Relaxed structures: NiSiP2

In NiSiP2, one Si atom in 9 was replaced by Ga, Ge or Sb. All runs used one cell of 36 atoms, in which the atoms and the lattice relaxed.

NiSiP2 (P3m1), relaxed in HSE06:
{"group": "P3m1", "cell": {"a": 3.443, "c": 6.449}, "sites": [["Ni", "1a", 0, 0, 0.9991], ["P", "1a", 0, 0, 0.6462], ["P", "1c", "2/3", "1/3", 0.1352], ["Si", "1c", "2/3", "1/3", 0.4841]]}

Ga substituting for Si in NiSiP2 (P3m1), 1 in 9, relaxed in r2SCAN:
{"group": "R3m", "cell": {"a": 10.442, "c": 19.213}, "sites": [["Ga", "3a", 0, 0, 0.0451], ["Ni", "9b", 0.1037, 0.5519, 0.5533], ["Ni", "9b", 0.1079, 0.5539, 0.2233], ["Ni", "9b", 0.1091, 0.2183, 0.223], ["P", "3a", 0, 0, 0.2698], ["P", "3a", 0, 0, 0.5978], ["P", "3a", 0, 0, 0.9244], ["P", "9b", 0.1087, 0.5544, 0.7718], ["P", "9b", 0.1097, 0.5549, 0.1059], ["P", "9b", 0.1107, 0.5554, 0.4359], ["P", "18c", 0.0002, 0.3319, 0.2673], ["Si", "3a", 0, 0, 0.3874], ["Si", "3a", 0, 0, 0.7159], ["Si", "18c", 0.0034, 0.3345, 0.0517]]}

Ga substituting for Si in NiSiP2 (P3m1), 1 in 9, relaxed in PBEsol:
{"group": "R3m", "cell": {"a": 10.35, "c": 19.182}, "sites": [["Ga", "3a", 0, 0, 0.0408], ["Ni", "9b", 0.0994, 0.5497, 0.5513], ["Ni", "9b", 0.1007, 0.2014, 0.2214], ["Ni", "9b", 0.1037, 0.5518, 0.2248], ["P", "3a", 0, 0, 0.2797], ["P", "3a", 0, 0, 0.596], ["P", "3a", 0, 0, 0.9199], ["P", "9b", 0.1057, 0.5529, 0.1103], ["P", "9b", 0.1102, 0.5551, 0.435], ["P", "9b", 0.1111, 0.2222, 0.1052], ["P", "18c", 0.0021, 0.3272, 0.2662], ["Si", "3a", 0, 0, 0.396], ["Si", "3a", 0, 0, 0.7142], ["Si", "18c", 0.0057, 0.3366, 0.0511]]}

Ga substituting for Si in NiSiP2 (P3m1), 1 in 9, relaxed in HSE06 (doubtful: this method may have relaxed the cell to another structure than the given one):
{"group": "R3m", "cell": {"a": 10.342, "c": 19.336}, "sites": [["Ga", "3a", 0, 0, 0.0401], ["Ni", "9b", 0.0955, 0.191, 0.2219], ["Ni", "9b", 0.0957, 0.5478, 0.5508], ["Ni", "9b", 0.1002, 0.5501, 0.2258], ["P", "3a", 0, 0, 0.2847], ["P", "3a", 0, 0, 0.5957], ["P", "3a", 0, 0, 0.9203], ["P", "9b", 0.1042, 0.5521, 0.1102], ["P", "9b", 0.1103, 0.5551, 0.432], ["P", "9b", 0.1109, 0.5555, 0.7707], ["P", "18c", 0.0025, 0.3241, 0.2671], ["Si", "3a", 0, 0, 0.3995], ["Si", "3a", 0, 0, 0.7123], ["Si", "18c", 0.0073, 0.3378, 0.0508]]}

Ge substituting for Si in NiSiP2 (P3m1), 1 in 9, relaxed in r2SCAN:
{"group": "R3m", "cell": {"a": 10.439, "c": 19.198}, "sites": [["Ge", "3a", 0, 0, 0.0463], ["Ni", "9b", 0.1046, 0.5523, 0.5545], ["Ni", "9b", 0.1106, 0.2212, 0.2228], ["Ni", "9b", 0.1107, 0.5553, 0.223], ["P", "3a", 0, 0, 0.2673], ["P", "3a", 0, 0, 0.5994], ["P", "3a", 0, 0, 0.9243], ["P", "9b", 0.1081, 0.554, 0.7721], ["P", "9b", 0.1108, 0.5554, 0.4375], ["P", "9b", 0.1111, 0.5555, 0.1056], ["P", "18c", 0.0009, 0.3335, 0.2669], ["Si", "3a", 0, 0, 0.3851], ["Si", "3a", 0, 0, 0.7172], ["Si", "18c", 0.0001, 0.3322, 0.3844]]}

Ge substituting for Si in NiSiP2 (P3m1), 1 in 9, relaxed in PBEsol:
{"group": "R3m", "cell": {"a": 10.359, "c": 19.195}, "sites": [["Ge", "3a", 0, 0, 0.0447], ["Ni", "9b", 0.1028, 0.5514, 0.5537], ["Ni", "9b", 0.11, 0.2199, 0.2219], ["Ni", "9b", 0.1101, 0.555, 0.2226], ["P", "3a", 0, 0, 0.2678], ["P", "3a", 0, 0, 0.5989], ["P", "3a", 0, 0, 0.9223], ["P", "9b", 0.1089, 0.5544, 0.7729], ["P", "9b", 0.1109, 0.5554, 0.4384], ["P", "9b", 0.1109, 0.5555, 0.1071], ["P", "18c", 0.0002, 0.335, 0.9335], ["Si", "3a", 0, 0, 0.3856], ["Si", "3a", 0, 0, 0.7169], ["Si", "18c", 0.0001, 0.3319, 0.3844]]}

Ge substituting for Si in NiSiP2 (P3m1), 1 in 9, relaxed in HSE06 (doubtful: this method may have relaxed the cell to another structure than the given one):
{"group": "R3m", "cell": {"a": 10.337, "c": 19.298}, "sites": [["Ge", "3a", 0, 0, 0.0419], ["Ni", "9b", 0.0944, 0.1888, 0.2209], ["Ni", "9b", 0.0974, 0.5487, 0.5522], ["Ni", "9b", 0.1016, 0.5508, 0.2259], ["P", "3a", 0, 0, 0.2847], ["P", "3a", 0, 0, 0.5965], ["P", "3a", 0, 0, 0.921], ["P", "9b", 0.1047, 0.5523, 0.1108], ["P", "9b", 0.11, 0.555, 0.7704], ["P", "9b", 0.1104, 0.5552, 0.4334], ["P", "18c", 0.0039, 0.3246, 0.2663], ["Si", "3a", 0, 0, 0.3993], ["Si", "3a", 0, 0, 0.7131], ["Si", "18c", 0.0001, 0.3281, 0.3832]]}

Sb substituting for Si in NiSiP2 (P3m1), 1 in 9, relaxed in r2SCAN:
{"group": "R3m", "cell": {"a": 10.479, "c": 19.278}, "sites": [["Ni", "9b", 0.0995, 0.5497, 0.5517], ["Ni", "9b", 0.1094, 0.5547, 0.2236], ["Ni", "9b", 0.1096, 0.5548, 0.8921], ["P", "3a", 0, 0, 0.2678], ["P", "3a", 0, 0, 0.5984], ["P", "3a", 0, 0, 0.9072], ["P", "9b", 0.099, 0.5495, 0.777], ["P", "9b", 0.1106, 0.5553, 0.4364], ["P", "9b", 0.111, 0.222, 0.4396], ["P", "18c", 0.0012, 0.334, 0.6013], ["Sb", "3a", 0, 0, 0.0408], ["Si", "3a", 0, 0, 0.3853], ["Si", "3a", 0, 0, 0.7159], ["Si", "18c", 0.0001, 0.3309, 0.3849]]}

Sb substituting for Si in NiSiP2 (P3m1), 1 in 9, relaxed in PBEsol:
{"group": "R3m", "cell": {"a": 10.39, "c": 19.291}, "sites": [["Ni", "9b", 0.0974, 0.5487, 0.5507], ["Ni", "9b", 0.1081, 0.5541, 0.2232], ["Ni", "9b", 0.1106, 0.5553, 0.8918], ["P", "3a", 0, 0, 0.2684], ["P", "3a", 0, 0, 0.5973], ["P", "3a", 0, 0, 0.9044], ["P", "9b", 0.1007, 0.5503, 0.7781], ["P", "9b", 0.1108, 0.5554, 0.4368], ["P", "9b", 0.1111, 0.2222, 0.4412], ["P", "18c", 0.0008, 0.3339, 0.6014], ["Sb", "3a", 0, 0, 0.0388], ["Si", "3a", 0, 0, 0.386], ["Si", "3a", 0, 0, 0.715], ["Si", "18c", 0.0034, 0.3359, 0.0517]]}

Sb substituting for Si in NiSiP2 (P3m1), 1 in 9, relaxed in HSE06:
{"group": "R3m", "cell": {"a": 10.39, "c": 19.422}, "sites": [["Ni", "9b", 0.0964, 0.5482, 0.5516], ["Ni", "9b", 0.1108, 0.2216, 0.2245], ["Ni", "9b", 0.1109, 0.5555, 0.2237], ["P", "3a", 0, 0, 0.2699], ["P", "3a", 0, 0, 0.6007], ["P", "3a", 0, 0, 0.9081], ["P", "9b", 0.0997, 0.5499, 0.7753], ["P", "9b", 0.1103, 0.5552, 0.4367], ["P", "9b", 0.111, 0.2221, 0.4397], ["P", "18c", 0.0009, 0.3341, 0.2687], ["Sb", "3a", 0, 0, 0.0395], ["Si", "3a", 0, 0, 0.3858], ["Si", "3a", 0, 0, 0.7168], ["Si", "18c", 0.0011, 0.3313, 0.3845]]}
